Relaxed structures: MgAg

In strained MgAg, one Ag atom in 16 was replaced by Cd, Pt or Au. All runs used one cell of 32 atoms, in which the atoms and the lattice normal to the strained plane relaxed.

MgAg (P4/mmm), under +1.5% of biaxial strain in the (001) plane, relaxed in PBE (VASP):
{"group": "P4/mmm", "cell": {"a": 3.383, "c": 3.278}, "sites": [["Ag", "1a", 0, 0, 0], ["Mg", "1d", 0.5, 0.5, 0.5]]}

Cd substituting for Ag in MgAg (P4/mmm), under +1.5% of biaxial strain in the (001) plane, 1 in 16, relaxed in PBE (VASP):
{"group": "I4/mmm", "cell": {"a": 9.57, "c": 13.178}, "sites": [["Ag", "2b", 0, 0, 0.5], ["Ag", "4c", 0, 0.5, 0], ["Ag", "4d", 0, 0.5, 0.25], ["Ag", "4e", 0, 0, 0.2491], ["Ag", "8f", 0.25, 0.25, 0.25], ["Ag", "8h", 0.2492, 0.2492, 0], ["Cd", "2a", 0, 0, 0], ["Mg", "16n", 0, 0.2492, 0.3754], ["Mg", "16n", 0, 0.2551, 0.1273]]}

Pt substituting for Ag in MgAg (P4/mmm), under +1.5% of biaxial strain in the (001) plane, 1 in 16, relaxed in PBE (VASP):
{"group": "I4/mmm", "cell": {"a": 9.57, "c": 12.967}, "sites": [["Ag", "2b", 0, 0, 0.5], ["Ag", "4c", 0, 0.5, 0], ["Ag", "4d", 0, 0.5, 0.25], ["Ag", "4e", 0, 0, 0.251], ["Ag", "8f", 0.25, 0.25, 0.25], ["Ag", "8h", 0.2478, 0.2478, 0.5], ["Mg", "16n", 0, 0.2422, 0.1213], ["Mg", "16n", 0, 0.2512, 0.3743], ["Pt", "2a", 0, 0, 0]]}

Au substituting for Ag in MgAg (P4/mmm), under +1.5% of biaxial strain in the (001) plane, 1 in 16, relaxed in PBE (VASP):
{"group": "I4/mmm", "cell": {"a": 9.57, "c": 13.084}, "sites": [["Ag", "2b", 0, 0, 0.5], ["Ag", "4c", 0, 0.5, 0], ["Ag", "4d", 0, 0.5, 0.25], ["Ag", "4e", 0, 0, 0.2525], ["Ag", "8f", 0.25, 0.25, 0.25], ["Ag", "8h", 0.2475, 0.2475, 0.5], ["Au", "2a", 0, 0, 0], ["Mg", "16n", 0, 0.2469, 0.1236], ["Mg", "16n", 0, 0.2511, 0.3744]]}
